Orthorhombic Y2Cu2In from first principles

Y2Cu2In was modelled from Y2Ir2In (Immm) by replacing Ir by Cu.

r2SCAN: meta-GGA DFT, gave the structure
HSE06: hybrid DFT, relaxed for itself

Computing times, on virtual CPUs of a shared AMD EPYC server
Method | k-points | One run
r2SCAN | 11×11×11 | 2 min on 1 CPU
r2SCAN+D3(BJ) | 11×11×11 | 85 s on 2 CPUs
HISS | 9×9×9 | 47 s on 8 CPUs
HSE06 | 9×9×9 | 41 s on 8 CPUs
One run is the wall time to compute the 5-atom cell from scratch, at fixed geometry with those k-points, plus any analysis of its bands, orbitals and charges, which differs between methods.

The plasma energy is the unscreened one, from the bands' slopes on the Fermi surface, which was sampled on a fine grid of its own, and not on the k-mesh. It is not the plasmon's energy, which is shifted by transitions between bands. Among metals that have been measured, Drude fits to optical data mostly come within 10% of such values for simple and noble metals. They are up to about 40% lower for transition metals and their compounds, and lower still for strongly correlated ones. The mean over directions is a root mean square. The resistivity is only the part that phonons cause in a perfect, ordered crystal, by the Boltzmann equation with harmonic phonons and no thermal expansion. In tests, half of 74 compounds measured 1.1 to 2 times r2SCAN's value, or 1.2 to 2.1 times PBEsol's, in part from their defects. A quarter measured more, carbides often several times as much, and a few about a third less than was computed. The mean over directions is the inverse of the mean conductivity, and is near a polycrystal's value. HSE06 tends to make a metal's bands too wide and its moments too large, so a GGA is often nearer to measurement.

The crystal is orthorhombic (Immm). Its primitive cell in fractional coordinates:
a, b, c = 5.538, 5.538, 5.538 Å; α, β, γ = 133.78°, 116.85°, 81.75°
Y 0.2948 0.2948 0
Y 0.7052 0.7052 0
In 0 0.5 0.5
Cu 0.2913 0 0.2913
Cu 0.7087 0 0.7087

Method | Formation energy (eV/atom) | Volume per atom (Å³) | Resistivity from phonons at 300 K (mean over directions), in μΩ cm | Drude plasma energy (mean over directions), in eV
r2SCAN | −0.407 | 21.11 | 38.5 | 4.09
HSE06 | −0.409 | 21.45 | n/a | n/a

It has no band gap in r2SCAN. It has none in HISS or HSE06 either.

At 0 K, r2SCAN finds no imaginary vibration in a supercell of 320 atoms.